Ca2MnCo2 (Immm)

Ca2MnCo2 was modelled from Ca2MnIr2 (Immm) by replacing Ir by Co.

Method
The geometry is from PBEsol (420 eV cutoff) under symmetry constraints. Values from the machine-learned potential MACE-MPA-0 and r2SCAN follow a separate relaxation.

Computing times, on virtual CPUs of a shared AMD EPYC server
Method | k-points | One run
PBEsol | 11×11×11 | 2 min on 1 CPU
r2SCAN | 11×11×11 | 67 s on 2 CPUs
HSE06 | 9×9×9 | 62 s on 16 CPUs
MACE-MPA-0 | n/a | under 1 s on 1 CPU
PBEsol+DMFT (w2dynamics) | 10×10×10 | not given
One run is the wall time to compute the 5-atom cell from scratch, at fixed geometry with those k-points, plus any analysis of its bands, orbitals and charges, which differs between methods. DMFT's k-points and times are for primitive cells, which can have fewer atoms, and one run covers its bands and all the iterations of its loop.

The formation energy's elemental references include antiferromagnetic fcc Mn. The density of states is a broadened average over interpolated bands, and can be 20% or more from the value at the Fermi level itself. Bulk Ca2MnCo2 was computed with parallel spins. At its relaxed geometry under PBEsol, the lower of two antiparallel starts ends within 15 meV per magnetic atom, so the true order is left open.

Structure
Orthorhombic, Immm (No. 71), with a = 4.012 Å, b = 4.911 Å, c = 9.156 Å
Ca 4i (0, 0, 0.302)
Mn 2b (1/2, 0, 0)
Co 4g (0, 0.254, 0)

Stability
At 0 K, PBEsol finds no imaginary vibration at the zone centre, though r2SCAN finds it unstable, with imaginary vibration at the zone centre (down to 185i cm⁻¹). In PBEsol it is unstable against its elements.

Properties
Property | Method and value
Formation energy (eV/atom) | PBEsol gives 0.223, MACE-MPA-0 gives 0.143
Spin moment per atom (μB) | PBEsol gives 0.91, r2SCAN gives 1.21
Volume per atom (Å³) | PBEsol gives 18.04, MACE-MPA-0 gives 19.49
Bulk modulus (GPa) | PBEsol gives 63, MACE-MPA-0 gives 44
Density of states at E_F (states/eV per atom) | PBEsol gives 0.88, r2SCAN gives 0.68
Shear modulus (GPa) | PBEsol gives 33, MACE-MPA-0 gives 27
Debye temperature from elasticity (K) | PBEsol gives 338, MACE-MPA-0 gives 306
Highest phonon at Γ (cm⁻¹) | PBEsol gives 232, MACE-MPA-0 gives 187

It has no band gap in PBEsol, and the states at the Fermi level are mainly Co d and Mn d. Dynamical mean-field theory (PBEsol+DMFT in w2dynamics; U = 7.3 eV and J = 0.88 eV on Co d; U = 6 eV and J = 0.76 eV on Mn d) describes the paramagnet at 600 K. Such results depend on U and J. The paramagnet is a bad metal, in which d electrons of Mn scatter too strongly to form quasiparticles, so it has no mass enhancement. It has unscreened d moments of up to 3.1 μB.